Relaxed structures: ScRh2NiB

In ScRh2NiB, every Ni atom was replaced by Cu or Pt. Each began in the structure of ScRh2NiB, and the atoms and the lattice relaxed within its symmetry.

ScRh2NiB (P4/mmm), relaxed in MS0 (VASP):
{"group": "P4/mmm", "cell": {"a": 4.085, "c": 3.871}, "sites": [["B", "1d", 0.5, 0.5, 0.5], ["Ni", "1c", 0.5, 0.5, 0], ["Rh", "2e", 0, 0.5, 0.5], ["Sc", "1a", 0, 0, 0]]}

ScRh2NiB (P4/mmm), relaxed in WC (SIESTA):
{"group": "P4/mmm", "cell": {"a": 4.091, "c": 3.853}, "sites": [["B", "1d", 0.5, 0.5, 0.5], ["Ni", "1c", 0.5, 0.5, 0], ["Rh", "2e", 0, 0.5, 0.5], ["Sc", "1a", 0, 0, 0]]}

ScRh2CuB (P4/mmm), unstable to distortion according to a learned potential, relaxed in LDA (GPAW):
{"group": "P4/mmm", "cell": {"a": 4.06, "c": 3.92}, "sites": [["B", "1d", 0.5, 0.5, 0.5], ["Cu", "1c", 0.5, 0.5, 0], ["Rh", "2e", 0, 0.5, 0.5], ["Sc", "1a", 0, 0, 0]]}

ScRh2CuB (P4/mmm), unstable to distortion according to a learned potential, relaxed in HSE06 (our DFT code):
{"group": "P4/mmm", "cell": {"a": 4.094, "c": 3.995}, "sites": [["B", "1d", 0.5, 0.5, 0.5], ["Cu", "1c", 0.5, 0.5, 0], ["Rh", "2e", 0, 0.5, 0.5], ["Sc", "1a", 0, 0, 0]]}

ScRh2PtB (P4/mmm), relaxed in LDA (GPAW):
{"group": "P4/mmm", "cell": {"a": 4.075, "c": 4.081}, "sites": [["B", "1d", 0.5, 0.5, 0.5], ["Pt", "1c", 0.5, 0.5, 0], ["Rh", "2e", 0, 0.5, 0.5], ["Sc", "1a", 0, 0, 0]]}

ScRh2PtB (P4/mmm), relaxed in MS0 (VASP):
{"group": "P4/mmm", "cell": {"a": 4.117, "c": 4.102}, "sites": [["B", "1d", 0.5, 0.5, 0.5], ["Pt", "1c", 0.5, 0.5, 0], ["Rh", "2e", 0, 0.5, 0.5], ["Sc", "1a", 0, 0, 0]]}

ScRh2PtB (P4/mmm), relaxed in HSE06 (our DFT code):
{"group": "P4/mmm", "cell": {"a": 4.114, "c": 4.113}, "sites": [["B", "1d", 0.5, 0.5, 0.5], ["Pt", "1c", 0.5, 0.5, 0], ["Rh", "2e", 0, 0.5, 0.5], ["Sc", "1a", 0, 0, 0]]}

ScRh2PtB (P4/mmm), relaxed in WC (SIESTA):
{"group": "P4/mmm", "cell": {"a": 4.116, "c": 4.122}, "sites": [["B", "1d", 0.5, 0.5, 0.5], ["Pt", "1c", 0.5, 0.5, 0], ["Rh", "2e", 0, 0.5, 0.5], ["Sc", "1a", 0, 0, 0]]}

ScRh2PtB (P4/mmm), held on the lattice of ScRh2NiB, relaxed in r2SCAN (our DFT code):
{"group": "P4/mmm", "cell": {"a": 4.099, "c": 3.857}, "sites": [["B", "1d", 0.5, 0.5, 0.5], ["Pt", "1c", 0.5, 0.5, 0], ["Rh", "2e", 0, 0.5, 0.5], ["Sc", "1a", 0, 0, 0]]}

ScRh2PtB (P4/mmm), held on the lattice of ScRh2NiB, relaxed in LDA (GPAW):
{"group": "P4/mmm", "cell": {"a": 4.049, "c": 3.809}, "sites": [["B", "1d", 0.5, 0.5, 0.5], ["Pt", "1c", 0.5, 0.5, 0], ["Rh", "2e", 0, 0.5, 0.5], ["Sc", "1a", 0, 0, 0]]}

ScRh2PtB (P4/mmm), held on the lattice of ScRh2NiB, relaxed in MS0 (VASP):
{"group": "P4/mmm", "cell": {"a": 4.085, "c": 3.871}, "sites": [["B", "1d", 0.5, 0.5, 0.5], ["Pt", "1c", 0.5, 0.5, 0], ["Rh", "2e", 0, 0.5, 0.5], ["Sc", "1a", 0, 0, 0]]}

ScRh2PtB (P4/mmm), held on the lattice of ScRh2NiB, relaxed in HSE06 (our DFT code):
{"group": "P4/mmm", "cell": {"a": 4.083, "c": 3.856}, "sites": [["B", "1d", 0.5, 0.5, 0.5], ["Pt", "1c", 0.5, 0.5, 0], ["Rh", "2e", 0, 0.5, 0.5], ["Sc", "1a", 0, 0, 0]]}
